Relaxed structures: NbPO5

Biaxial strain was applied to NbPO5 in the (100) plane. Positive strain is tensile. The atoms and the rest of the lattice relaxed, so that the only stress is the imposed one.

NbPO5 (P4/nmm), relaxed in r2SCAN+D3(BJ)-ATM:
{"group": "P4/nmm", "origin": 2, "cell": {"a": 6.427, "c": 4.081}, "sites": [["Nb", "2c", 0.25, 0.25, 0.7184], ["O", "2c", 0.25, 0.25, 0.2867], ["O", "8i", 0.0559, 0.75, 0.2158], ["P", "2a", 0.25, 0.75, 0]]}

NbPO5 (P4/nmm), -0.8% biaxial strain in the (100) plane, relaxed in HSE06:
{"group": "Pmmn", "origin": 2, "cell": {"a": 6.37, "b": 6.44, "c": 4.121}, "sites": [["Nb", "2b", 0.25, 0.75, 0.2823], ["O", "2b", 0.25, 0.75, 0.704], ["O", "4e", 0.25, 0.0554, 0.2159], ["O", "4f", 0.055, 0.25, 0.7912], ["P", "2a", 0.25, 0.25, 0.0058]]}

NbPO5 (P4/nmm), -0.8% biaxial strain in the (100) plane, relaxed in PBEsol:
{"group": "Pmmn", "origin": 2, "cell": {"a": 6.397, "b": 6.468, "c": 4.04}, "sites": [["Nb", "2b", 0.25, 0.75, 0.28], ["O", "2b", 0.25, 0.75, 0.7188], ["O", "4e", 0.25, 0.0551, 0.2221], ["O", "4f", 0.0551, 0.25, 0.7845], ["P", "2a", 0.25, 0.25, 0.0059]]}

NbPO5 (P4/nmm), -0.8% biaxial strain in the (100) plane, relaxed in r2SCAN:
{"group": "Pmmn", "origin": 2, "cell": {"a": 6.384, "b": 6.456, "c": 4.071}, "sites": [["Nb", "2b", 0.25, 0.75, 0.2824], ["O", "2b", 0.25, 0.75, 0.7154], ["O", "4e", 0.25, 0.0561, 0.22], ["O", "4f", 0.0559, 0.25, 0.7867], ["P", "2a", 0.25, 0.25, 0.0058]]}

NbPO5 (P4/nmm), -0.8% biaxial strain in the (100) plane, relaxed in r2SCAN+D3(BJ)-ATM:
{"group": "Pmmn", "origin": 2, "cell": {"a": 6.376, "b": 6.448, "c": 4.048}, "sites": [["Nb", "2b", 0.25, 0.75, 0.2829], ["O", "2b", 0.25, 0.75, 0.7189], ["O", "4e", 0.25, 0.0561, 0.2215], ["O", "4f", 0.056, 0.25, 0.7853], ["P", "2a", 0.25, 0.25, 0.0059]]}

NbPO5 (P4/nmm), +0.8% biaxial strain in the (100) plane, relaxed in HSE06:
{"group": "Pmmn", "origin": 2, "cell": {"a": 6.402, "b": 6.473, "c": 4.187}, "sites": [["Nb", "2b", 0.25, 0.75, 0.2785], ["O", "2b", 0.25, 0.75, 0.6916], ["O", "4e", 0.25, 0.0551, 0.2111], ["O", "4f", 0.0547, 0.25, 0.7959], ["P", "2a", 0.25, 0.25, 0.0057]]}

NbPO5 (P4/nmm), +0.8% biaxial strain in the (100) plane, relaxed in PBEsol:
{"group": "Pmmn", "origin": 2, "cell": {"a": 6.429, "b": 6.5, "c": 4.105}, "sites": [["Nb", "2b", 0.25, 0.75, 0.2771], ["O", "2b", 0.25, 0.75, 0.707], ["O", "4e", 0.25, 0.0548, 0.2172], ["O", "4f", 0.0547, 0.25, 0.7894], ["P", "2a", 0.25, 0.25, 0.0057]]}

NbPO5 (P4/nmm), +0.8% biaxial strain in the (100) plane, relaxed in r2SCAN:
{"group": "Pmmn", "origin": 2, "cell": {"a": 6.416, "b": 6.487, "c": 4.137}, "sites": [["Nb", "2b", 0.25, 0.75, 0.2795], ["O", "2b", 0.25, 0.75, 0.7038], ["O", "4e", 0.25, 0.0558, 0.2153], ["O", "4f", 0.0555, 0.25, 0.7914], ["P", "2a", 0.25, 0.25, 0.0056]]}

NbPO5 (P4/nmm), +0.8% biaxial strain in the (100) plane, relaxed in r2SCAN+D3(BJ)-ATM:
{"group": "Pmmn", "origin": 2, "cell": {"a": 6.407, "b": 6.479, "c": 4.113}, "sites": [["Nb", "2b", 0.25, 0.75, 0.2802], ["O", "2b", 0.25, 0.75, 0.7076], ["O", "4e", 0.25, 0.0559, 0.2168], ["O", "4f", 0.0556, 0.25, 0.7898], ["P", "2a", 0.25, 0.25, 0.0057]]}

NbPO5 (P4/nmm), +1.6% biaxial strain in the (100) plane, relaxed in HSE06:
{"group": "Pmmn", "origin": 2, "cell": {"a": 6.383, "b": 6.524, "c": 4.22}, "sites": [["Nb", "2b", 0.25, 0.75, 0.2765], ["O", "2b", 0.25, 0.75, 0.6855], ["O", "4e", 0.25, 0.0553, 0.2123], ["O", "4f", 0.0543, 0.25, 0.8017], ["P", "2a", 0.25, 0.25, 0.0112]]}

NbPO5 (P4/nmm), +1.6% biaxial strain in the (100) plane, relaxed in PBEsol:
{"group": "Pmmn", "origin": 2, "cell": {"a": 6.41, "b": 6.552, "c": 4.137}, "sites": [["Nb", "2b", 0.25, 0.75, 0.2755], ["O", "2b", 0.25, 0.75, 0.701], ["O", "4e", 0.25, 0.0548, 0.218], ["O", "4f", 0.0543, 0.25, 0.7951], ["P", "2a", 0.25, 0.25, 0.0113]]}

NbPO5 (P4/nmm), +1.6% biaxial strain in the (100) plane, relaxed in r2SCAN:
{"group": "Pmmn", "origin": 2, "cell": {"a": 6.396, "b": 6.539, "c": 4.169}, "sites": [["Nb", "2b", 0.25, 0.75, 0.2779], ["O", "2b", 0.25, 0.75, 0.6979], ["O", "4e", 0.25, 0.0559, 0.2163], ["O", "4f", 0.0552, 0.25, 0.797], ["P", "2a", 0.25, 0.25, 0.0111]]}

NbPO5 (P4/nmm), +1.6% biaxial strain in the (100) plane, relaxed in r2SCAN+D3(BJ)-ATM:
{"group": "Pmmn", "origin": 2, "cell": {"a": 6.387, "b": 6.53, "c": 4.146}, "sites": [["Nb", "2b", 0.25, 0.75, 0.2787], ["O", "2b", 0.25, 0.75, 0.7018], ["O", "4e", 0.25, 0.056, 0.2179], ["O", "4f", 0.0553, 0.25, 0.7955], ["P", "2a", 0.25, 0.25, 0.0113]]}

NbPO5 (P4/nmm), +1.6% biaxial strain in the (100) plane, other dimensions held, relaxed in HSE06:
{"group": "Pmmn", "origin": 2, "cell": {"a": 6.421, "b": 6.524, "c": 4.22}, "sites": [["Nb", "2b", 0.25, 0.75, 0.2742], ["O", "2b", 0.25, 0.75, 0.683], ["O", "4e", 0.25, 0.055, 0.2093], ["O", "4f", 0.0543, 0.25, 0.8007], ["P", "2a", 0.25, 0.25, 0.0081]]}

NbPO5 (P4/nmm), +1.6% biaxial strain in the (100) plane, other dimensions held, relaxed in PBEsol:
{"group": "Pmmn", "origin": 2, "cell": {"a": 6.448, "b": 6.552, "c": 4.137}, "sites": [["Nb", "2b", 0.25, 0.75, 0.2731], ["O", "2b", 0.25, 0.75, 0.6986], ["O", "4e", 0.25, 0.0546, 0.215], ["O", "4f", 0.0542, 0.25, 0.7943], ["P", "2a", 0.25, 0.25, 0.0081]]}

NbPO5 (P4/nmm), +1.6% biaxial strain in the (100) plane, other dimensions held, relaxed in r2SCAN:
{"group": "Pmmn", "origin": 2, "cell": {"a": 6.436, "b": 6.539, "c": 4.169}, "sites": [["Nb", "2b", 0.25, 0.75, 0.2755], ["O", "2b", 0.25, 0.75, 0.6954], ["O", "4e", 0.25, 0.0557, 0.2133], ["O", "4f", 0.0551, 0.25, 0.7961], ["P", "2a", 0.25, 0.25, 0.0079]]}

NbPO5 (P4/nmm), +1.6% biaxial strain in the (100) plane, other dimensions held, relaxed in r2SCAN+D3(BJ)-ATM:
{"group": "Pmmn", "origin": 2, "cell": {"a": 6.427, "b": 6.53, "c": 4.146}, "sites": [["Nb", "2b", 0.25, 0.75, 0.2763], ["O", "2b", 0.25, 0.75, 0.6993], ["O", "4e", 0.25, 0.0557, 0.2148], ["O", "4f", 0.0552, 0.25, 0.7945], ["P", "2a", 0.25, 0.25, 0.0079]]}
